Computed properties of MgCu3B (Pm-3m)

This crystal was modelled from MgNi3B (Pm-3m) by replacing Ni by Cu.

How was it computed?
We optimised the atoms and lattice with plane-wave r2SCAN in our DFT code, keeping the symmetry. For comparison we relaxed it with PBEsol (our DFT code).

Computing times, on virtual CPUs of a shared AMD EPYC server
Method | k-points | One run
r2SCAN (our DFT code) | 10×10×10 | 29 s on 1 CPU
PBEsol (our DFT code) | 10×10×10 | 19 s on 1 CPU
LAK (VASP) | 10×10×10 | not given
HSE06 (our DFT code) | 8×8×8 | 23 s on 4 CPUs
RPA@r2SCAN (VASP) | n/a | not given
One run is the wall time to compute the 5-atom cell from scratch, at fixed geometry with those k-points, plus any analysis of its bands, orbitals and charges, which differs between methods. The RPA's time for a cell covers about twenty starts of its program, on the primitive cell and several k-meshes, which count as one run.

A machine-learned potential finds that this structure, once disturbed, distorts and gains at least 45 meV per atom. The plasma energy is the unscreened one, from the bands' slopes on the Fermi surface, which was sampled on a fine grid of its own, and not on the k-mesh. It is not the plasmon's energy, which is shifted by transitions between bands. Among metals that have been measured, Drude fits to optical data mostly come within 10% of such values for simple and noble metals. They are up to about 40% lower for transition metals and their compounds, and lower still for strongly correlated ones. The product ρλ of resistivity and mean free path follows from the Fermi surface alone, which was sampled on a fine grid of its own, and not on the k-mesh. It assumes one mean free path λ for all electrons, and gives neither ρ nor λ by itself. The smaller it is, the less resistivity a thin film's or wire's surfaces add. As a guide to real films it is rough: among metals that have been measured, fits to resistivity against thickness match it for some, and are larger for most, at times tenfold.

Where are the atoms?
data_MgCu3B
_symmetry_space_group_name_H-M 'Pm-3m'
_symmetry_Int_Tables_number 221
_cell_length_a 3.965
_cell_length_b 3.965
_cell_length_c 3.965
_cell_angle_alpha 90
_cell_angle_beta 90
_cell_angle_gamma 90
loop_
_atom_site_label
_atom_site_fract_x
_atom_site_fract_y
_atom_site_fract_z
B1 0.5 0.5 0.5
Mg1 0 0 0
Cu1 0 0.5 0.5

What does the calculation predict?
Property | r2SCAN | PBEsol
Formation energy (eV/atom) | 0.067 | 0.053
Volume per atom (Å³) | 12.46 | 12.34
Drude plasma energy (mean over directions), in eV | 5.28 | 5.28
Resistivity times mean free path, ρλ (mean over directions), in 10⁻¹⁶ Ω m² | 12.9 | 12.5

It has no band gap in r2SCAN. It has none in HSE06 either.

What is known of its stability?
At 0 K, LDA in the program VASP finds it unstable, with imaginary vibration at the zone centre (down to 31i cm⁻¹). In r2SCAN it is unstable against its elements. The RPA's numerical error is about 5 meV per atom in a crystal with a clear gap and 15 in one without, or at times three times that, so it doesn't resolve smaller differences. In RPA@r2SCAN (VASP), at the r2SCAN geometry, this crystal's formation energy from the elements is 0.084 eV/atom.